Crystal record: Ti2TaW3 (Cmmm)

This crystal was derived from Ti2TaMo3 (Cmmm) by replacing Mo by W.

Method
The geometry is from r2SCAN (our DFT code, 500 eV cutoff) under symmetry constraints. Values from the hybrid HSE06 (our DFT code) and PBEsol (our DFT code) follow a separate relaxation.

Computing times, on virtual CPUs of a shared AMD EPYC server
Method | k-points | One run
r2SCAN (our DFT code) | 9×9×12 | 62 s on 1 CPU
r2SCAN (VASP) | 9×9×12 | not given
PBEsol (our DFT code) | 9×9×12 | 56 s on 1 CPU
revTPSS (VASP) | 9×9×12 | not given
TM (VASP) | 9×9×12 | not given
HSE06 (our DFT code) | 7×7×10 | 43 s on 6 CPUs
RPA@r2SCAN (VASP) | n/a | not given
One run is the wall time to compute the 6-atom cell from scratch, at fixed geometry with those k-points, plus any analysis of its bands, orbitals and charges, which differs between methods. The RPA's time for a cell covers about twenty starts of its program, on the primitive cell and several k-meshes, which count as one run.

HSE06 tends to make a metal's bands too wide and its moments too large, so a GGA is often nearer to measurement. The density of states is a broadened average over interpolated bands, and can be 20% or more from the value at the Fermi level itself.

Structure
The crystal is orthorhombic (Cmmm). Its primitive cell in POSCAR format:
Ti2TaW3
1.0
2.254 -6.7592 0
2.254 6.7592 0
0 0 3.1929
Ti W Ta
2 3 1
Direct
0.669 0.331 0
0.331 0.669 0
0.5 0.5 0.5
0.8319 0.1681 0.5
0.1681 0.8319 0.5
0 0 0

Properties
Property | Method and value
Formation energy (eV/atom) | r2SCAN gives 0.050, HSE06 gives 0.099, PBEsol gives 0.018
Volume per atom (Å³) | r2SCAN gives 16.21, HSE06 gives 16.15, PBEsol gives 15.88
Bulk modulus (GPa) | HSE06 gives 224, PBEsol gives 222
Density of states at E_F (states/eV per atom) | r2SCAN gives 1.26, HSE06 gives 0.99, PBEsol gives 1.29
Shear modulus (GPa) | HSE06 gives 65, PBEsol gives 68
Debye temperature from elasticity (K) | HSE06 gives 285, PBEsol gives 289

It has no band gap in r2SCAN, and the states at the Fermi level are mainly W d and Ti d. It has none in HSE06 either. The force field EAM disagrees on the shear modulus, giving 100 GPa. The machine-learned potential PET-OMAD-S disagrees on the shear modulus, giving 37 GPa.

Stability
At 0 K, r2SCAN finds no imaginary vibration at the zone centre. In r2SCAN it is unstable against its elements. The RPA's numerical error is about 5 meV per atom in a crystal with a clear gap and 15 in one without, or at times three times that, so it doesn't resolve smaller differences. In RPA@r2SCAN (VASP), at the r2SCAN geometry, this crystal's formation energy from the elements is 0.086 eV/atom.